Mg2CoCd3 (R-3m)

This crystal was modelled from Mg2CoZn3 (R-3m) by replacing Zn by Cd.

PBEsol: plane-wave DFT, gave the structure
HSE06: hybrid DFT, at the PBEsol geometry
MACE-MPA-0: machine-learned potential, relaxed for itself

Computing times, on virtual CPUs of a shared AMD EPYC server
Method | k-points | One run
PBEsol | 9×9×9 | 83 s on 1 CPU
r2SCAN | 9×9×9 | 74 s on 2 CPUs
HSE06 | 9×9×9 | 88 s on 16 CPUs
HSE03 | 9×9×9 | 1.8 min on 16 CPUs
MACE-MPA-0 | n/a | under 1 s on 1 CPU
PBEsol+DMFT (w2dynamics) | 8×8×8 | not given
One run is the wall time to compute the 6-atom cell from scratch, at fixed geometry with those k-points, plus any analysis of its bands, orbitals and charges, which differs between methods. DMFT's k-points and times are for primitive cells, which can have fewer atoms, and one run covers its bands and all the iterations of its loop.

A machine-learned potential finds that this structure, once disturbed, distorts and gains at least 17 meV per atom. HSE06 tends to make a metal's bands too wide and its moments too large, so a GGA is often nearer to measurement. Bulk Mg2CoCd3 (Mg2CoCd3) was computed with parallel spins. At its relaxed geometry under PBEsol, the lower of two antiparallel starts ends about 20 meV per magnetic atom higher, and no other order was tried.

Formation energy (eV/atom): PBEsol gives 0.059, MACE-MPA-0 gives 0.080
Spin moment per atom (μB): PBEsol gives 0.12, HSE06 gives 0.31
Volume per atom (Å³): PBEsol gives 18.82, MACE-MPA-0 gives 19.95
Bulk modulus (GPa): MACE-MPA-0 gives 64

It has no band gap in PBEsol. It has none in HSE06 or HSE03 either. Dynamical mean-field theory (PBEsol+DMFT in w2dynamics; U = 7.3 eV and J = 0.88 eV on Co d) describes the paramagnet at 600 K. Such results depend on U and J. The paramagnet is a Fermi liquid. It has a mass enhancement of 1.7 and no large unscreened d moment.

At 0 K, PBEsol finds no imaginary vibration at the zone centre, though MACE-MPA-0 finds it unstable, with imaginary vibration at the zone centre (down to 35i cm⁻¹). In PBEsol it is unstable against its elements.

data_Mg2CoCd3
_symmetry_space_group_name_H-M 'R-3m'
_symmetry_Int_Tables_number 166
_cell_length_a 5.524
_cell_length_b 5.524
_cell_length_c 12.817
_cell_angle_alpha 90
_cell_angle_beta 90
_cell_angle_gamma 120
loop_
_atom_site_label
_atom_site_fract_x
_atom_site_fract_y
_atom_site_fract_z
Mg1 0 0 0.3694
Co1 0 0 0
Cd1 0 0.5 0.5